Relaxed structures: CsUZrTe5

One point defect at a time was put into CsUZrTe5: Zr vacancy; Cs vacancy; U vacancy. The perfect cell has 32 atoms. In each cell the atoms and the lattice relaxed.

CsUZrTe5 (Pmma), spin-polarized, relaxed in PBEsol:
{"group": "Pmma", "cell": {"a": 6.196, "b": 8.295, "c": 10.301}, "sites": [["Cs", "2f", 0.25, 0.5, 0.7862], ["Te", "2e", 0.25, 0, 0.7631], ["Te", "4h", 0, 0.2467, 0.5], ["Te", "4k", 0.25, 0.255, 0.1208], ["U", "2e", 0.25, 0, 0.3333], ["Zr", "2a", 0, 0, 0]]}

CsUZrTe5 (Pmma), spin-polarized, relaxed in r2SCAN (doubtful):
{"group": "Pmma", "cell": {"a": 6.361, "b": 8.567, "c": 10.713}, "sites": [["Cs", "2f", 0.25, 0.5, 0.7841], ["Te", "2e", 0.25, 0, 0.7744], ["Te", "4h", 0, 0.2465, 0.5], ["Te", "4k", 0.25, 0.244, 0.1196], ["U", "2e", 0.25, 0, 0.3391], ["Zr", "2a", 0, 0, 0]]}

A neutral Zr vacancy in CsUZrTe5 (Pmma), 32-atom cell, spin-polarized, relaxed in PBEsol:
{"group": "C2/m", "cell": {"a": 12.219, "b": 16.574, "c": 11.931, "beta": 120.62}, "sites": [["Cs", "8j", 0.2346, 0.2471, 0.2129], ["Te", "4h", 0, 0.1249, 0.5], ["Te", "4h", 0, 0.3794, 0.5], ["Te", "4i", 0.2442, 0.5, 0.2402], ["Te", "4i", 0.2452, 0, 0.2348], ["Te", "8j", 0.0541, 0.3748, 0.882], ["Te", "8j", 0.0704, 0.1255, 0.8829], ["Te", "8j", 0.2486, 0.1228, 0.4967], ["U", "4i", 0.0372, 0, 0.3311], ["U", "4i", 0.0416, 0.5, 0.3264], ["Zr", "2a", 0, 0, 0], ["Zr", "4i", 0.2299, 0.5, 0.998]]}

A neutral Zr vacancy in CsUZrTe5 (Pmma), 32-atom cell, spin-polarized, relaxed in r2SCAN (doubtful):
{"group": "C2/m", "cell": {"a": 12.348, "b": 17.225, "c": 12.38, "beta": 119.59}, "sites": [["Cs", "8j", 0.0175, 0.2485, 0.784], ["Te", "4h", 0, 0.1206, 0.5], ["Te", "4h", 0, 0.3776, 0.5], ["Te", "4i", 0.0082, 0.5, 0.7668], ["Te", "4i", 0.0125, 0, 0.7732], ["Te", "8j", 0.1818, 0.3779, 0.1254], ["Te", "8j", 0.1871, 0.1199, 0.1117], ["Te", "8j", 0.248, 0.1222, 0.4938], ["U", "4i", 0.2077, 0.5, 0.6716], ["U", "4i", 0.2086, 0, 0.6686], ["Zr", "2a", 0, 0, 0], ["Zr", "4i", 0.2234, 0.5, 0.0011]]}

A neutral Cs vacancy in CsUZrTe5 (Pmma), 32-atom cell, spin-polarized, relaxed in PBEsol:
{"group": "Fmm2", "cell": {"a": 12.347, "b": 16.547, "c": 20.496}, "sites": [["Cs", "4a", 0, 0, 0.9811], ["Cs", "8d", 0.248, 0, 0.2693], ["Te", "8b", 0.25, 0.25, 0.256], ["Te", "8c", 0, 0.1207, 0.8141], ["Te", "8c", 0, 0.1243, 0.3155], ["Te", "8c", 0, 0.2461, 0.9942], ["Te", "16e", 0.1239, 0.1258, 0.6233], ["Te", "16e", 0.1256, 0.1261, 0.1254], ["Te", "16e", 0.2452, 0.122, 0.4359], ["U", "8b", 0.25, 0.25, 0.0413], ["U", "8c", 0, 0.2492, 0.7079], ["Zr", "16e", 0.125, 0.2481, 0.8754]]}

A neutral Cs vacancy in CsUZrTe5 (Pmma), 32-atom cell, spin-polarized, relaxed in r2SCAN (doubtful):
{"group": "Fmm2", "cell": {"a": 12.63, "b": 17.226, "c": 21.327}, "sites": [["Cs", "4a", 0, 0, 0.9815], ["Cs", "8d", 0.2477, 0, 0.2688], ["Te", "8b", 0.25, 0.25, 0.2614], ["Te", "8c", 0, 0.1262, 0.8145], ["Te", "8c", 0, 0.1311, 0.316], ["Te", "8c", 0, 0.2426, 0.9887], ["Te", "16e", 0.1229, 0.1261, 0.6238], ["Te", "16e", 0.1254, 0.1263, 0.1254], ["Te", "16e", 0.2442, 0.1285, 0.4351], ["U", "8b", 0.25, 0.25, 0.0441], ["U", "8c", 0, 0.249, 0.7054], ["Zr", "16e", 0.1251, 0.2474, 0.8755]]}

A neutral U vacancy in CsUZrTe5 (Pmma), 32-atom cell, spin-polarized, relaxed in PBEsol:
{"group": "Fmm2", "cell": {"a": 12.371, "b": 16.335, "c": 20.667}, "sites": [["Cs", "8b", 0.25, 0.25, 0.0172], ["Cs", "8c", 0, 0.2497, 0.7323], ["Te", "4a", 0, 0, 0.2405], ["Te", "4a", 0, 0, 0.7469], ["Te", "8c", 0, 0.1292, 0.065], ["Te", "8c", 0, 0.1295, 0.5679], ["Te", "8d", 0.2399, 0, 0.5074], ["Te", "16e", 0.1231, 0.1242, 0.375], ["Te", "16e", 0.1261, 0.1191, 0.873], ["Te", "16e", 0.2479, 0.1271, 0.1859], ["U", "4a", 0, 0, 0.4628], ["U", "8d", 0.2478, 0, 0.792], ["Zr", "8d", 0.1228, 0, 0.1177], ["Zr", "8d", 0.1244, 0, 0.6283]]}
